Crystal record: H4MgO2BrCl (Cm)

H4MgO2BrCl was built from H4MnO2Cl2 (C2/m) by replacing 50% of the Cl by Br in an ordered pattern, then replacing Mn by Mg.

We optimised the atoms and lattice with plane-wave PBE in Quantum ESPRESSO, keeping the symmetry. We then ran the hybrid HSE06 (VASP) and MS2 (VASP) on the result.

Computing times, on virtual CPUs of a shared server
Method | k-points | One run
PBE (Quantum ESPRESSO) | 5×5×7 | 2.8 min on 1 CPU
MS2 (VASP) | 5×5×7 | not given
HSE06 (VASP) | 3×3×4 | not given
One run is the wall time to compute the 9-atom cell from scratch, at fixed geometry with those k-points, plus any analysis of its bands, orbitals and charges, which differs between methods.

The formation energy's elemental references include the Br2 molecule.

Property | PBE | HSE06 | MS2
Band gap (eV) | 4.41 | 5.70 | 5.05
Formation energy (eV/atom) | −1.305 | n/a | n/a
Volume per atom (Å³) | 14.78 | n/a | n/a
Harmonic-mean electron mass (m_e) | 0.397 | n/a | 0.406

In PBE the gap is indirect; the valence edge is mainly Br p. Local-orbital PBEsol+U in the program SIESTA has no result, as it relaxes the parent to another structure. The machine-learned potential PET-OMat-S has no result, as it relaxes the parent to another structure.

data_H4MgO2BrCl
_symmetry_space_group_name_H-M 'Cm'
_symmetry_Int_Tables_number 8
_cell_length_a 8.322
_cell_length_b 8.663
_cell_length_c 3.837
_cell_angle_alpha 90
_cell_angle_beta 105.87
_cell_angle_gamma 90
loop_
_atom_site_label
_atom_site_fract_x
_atom_site_fract_y
_atom_site_fract_z
H1 0.0914 0.3006 0.1456
H2 0.4118 0.1921 0.8628
O1 0.499 0.2646 0.0018
Br1 0.2324 0 0.6175
Cl1 0.7752 0 0.3737
Mg1 0.9879 0 0.9884

Mg has 2 Cl at 2.53 to 2.60 and 2 O at 2.04 Å.